Relaxed structures: Ni5Si

Films of Ni5Si with (010) faces were cut to different thicknesses. Each has the bulk's composition, and bare surfaces. The in-plane lattice was held at the bulk's, and all atoms relaxed.

The (010) surface of Ni5Si (Cmmm), 5.1 Å film, spin-polarized, relaxed in PBEsol:
6
Lattice="3.4772 0 0 0 3.4966 0 0 0 16.3851" pbc="T T F"
Ni 0 0 6.577
Ni 1.739 1.748 6.572
Si 1.739 0 8.193
Ni 0 1.748 8.193
Ni 0 0 9.808
Ni 1.739 1.748 9.813

The (010) surface of Ni5Si (Cmmm), 5.1 Å film, spin-polarized, relaxed in r2SCAN:
6
Lattice="3.484 0 0 0 3.51 0 0 0 16.3851" pbc="T T F"
Ni 0 0 6.589
Ni 1.742 1.755 6.58
Si 1.742 0 8.193
Ni 0 1.755 8.193
Ni 0 0 9.796
Ni 1.742 1.755 9.805

The (010) surface of Ni5Si (Cmmm), 10.2 Å film, spin-polarized, relaxed in PBEsol:
12
Lattice="3.4772 0 0 0 3.4966 0 0 0 21.495" pbc="T T F"
Ni 0 0 6.573
Ni 1.739 1.748 6.581
Si 1.739 0 8.177
Ni 0 1.748 8.197
Ni 0 0 9.883
Ni 1.739 1.748 9.87
Ni 1.739 0 11.625
Ni 0 1.748 11.612
Ni 0 0 13.298
Si 1.739 1.748 13.318
Ni 1.739 0 14.914
Ni 0 1.748 14.922

The (010) surface of Ni5Si (Cmmm), 10.2 Å film, spin-polarized, relaxed in r2SCAN (doubtful):
12
Lattice="3.484 0 0 0 3.51 0 0 0 21.495" pbc="T T F"
Ni 0 0 6.579
Ni 1.742 1.755 6.568
Si 1.742 0 8.163
Ni 0 1.755 8.188
Ni 0 0 9.871
Ni 1.742 1.755 9.86
Ni 1.742 0 11.635
Ni 0 1.755 11.624
Ni 0 0 13.307
Si 1.742 1.755 13.332
Ni 1.742 0 14.927
Ni 0 1.755 14.916

The (010) surface of Ni5Si (Cmmm), 15.3 Å film, spin-polarized, relaxed in PBEsol:
18
Lattice="3.4772 0 0 0 3.4966 0 0 0 26.6049" pbc="T T F"
Ni 0 0 6.573
Ni 1.739 1.748 6.58
Si 1.739 0 8.176
Ni 0 1.748 8.197
Ni 0 0 9.882
Ni 1.739 1.748 9.866
Ni 1.739 0 11.624
Ni 0 1.748 11.609
Ni 0 0 13.302
Si 1.739 1.748 13.302
Ni 1.739 0 14.98
Ni 0 1.748 14.996
Ni 0 0 16.723
Ni 1.739 1.748 16.739
Si 1.739 0 18.429
Ni 0 1.748 18.408
Ni 0 0 20.032
Ni 1.739 1.748 20.025

The (010) surface of Ni5Si (Cmmm), 15.3 Å film, spin-polarized, relaxed in r2SCAN (doubtful):
18
Lattice="3.484 0 0 0 3.51 0 0 0 26.6049" pbc="T T F"
Ni 0 0 6.568
Ni 1.742 1.755 6.562
Si 1.742 0 8.152
Ni 0 1.755 8.178
Ni 1.742 1.755 9.846
Ni 0 0 9.863
Ni 1.742 0 11.625
Ni 0 1.755 11.61
Ni 0 0 13.302
Si 1.742 1.755 13.302
Ni 1.742 0 14.98
Ni 0 1.755 14.995
Ni 0 0 16.742
Ni 1.742 1.755 16.759
Ni 0 1.755 18.427
Si 1.742 0 18.453
Ni 0 0 20.037
Ni 1.742 1.755 20.043

The (010) surface of Ni5Si (Cmmm), 20.4 Å film, spin-polarized, relaxed in PBEsol:
24
Lattice="3.4772 0 0 0 3.4966 0 0 0 31.7148" pbc="T T F"
Ni 0 0 6.571
Ni 1.739 1.748 6.578
Si 1.739 0 8.174
Ni 0 1.748 8.195
Ni 0 0 9.88
Ni 1.739 1.748 9.864
Ni 1.739 0 11.623
Ni 0 1.748 11.607
Ni 0 0 13.301
Si 1.739 1.748 13.301
Ni 1.739 0 14.978
Ni 0 1.748 14.994
Ni 0 0 16.72
Ni 1.739 1.748 16.737
Si 1.739 0 18.414
Ni 0 1.748 18.414
Ni 0 0 20.107
Ni 1.739 1.748 20.092
Ni 0 1.748 21.835
Ni 1.739 0 21.85
Ni 0 0 23.52
Si 1.739 1.748 23.541
Ni 1.739 0 25.137
Ni 0 1.748 25.144

The (010) surface of Ni5Si (Cmmm), 20.4 Å film, spin-polarized, relaxed in r2SCAN (doubtful):
24
Lattice="3.484 0 0 0 3.51 0 0 0 31.7148" pbc="T T F"
Ni 0 0 6.556
Ni 1.742 1.755 6.55
Si 1.742 0 8.141
Ni 0 1.755 8.167
Ni 1.742 1.755 9.835
Ni 0 0 9.851
Ni 1.742 0 11.614
Ni 0 1.755 11.598
Ni 0 0 13.292
Si 1.742 1.755 13.289
Ni 1.742 0 14.966
Ni 0 1.755 14.987
Ni 0 0 16.728
Ni 1.742 1.755 16.749
Si 1.742 0 18.426
Ni 0 1.755 18.423
Ni 0 0 20.116
Ni 1.742 1.755 20.101
Ni 1.742 0 21.88
Ni 0 1.755 21.863
Ni 0 0 23.548
Si 1.742 1.755 23.574
Ni 1.742 0 25.165
Ni 0 1.755 25.159
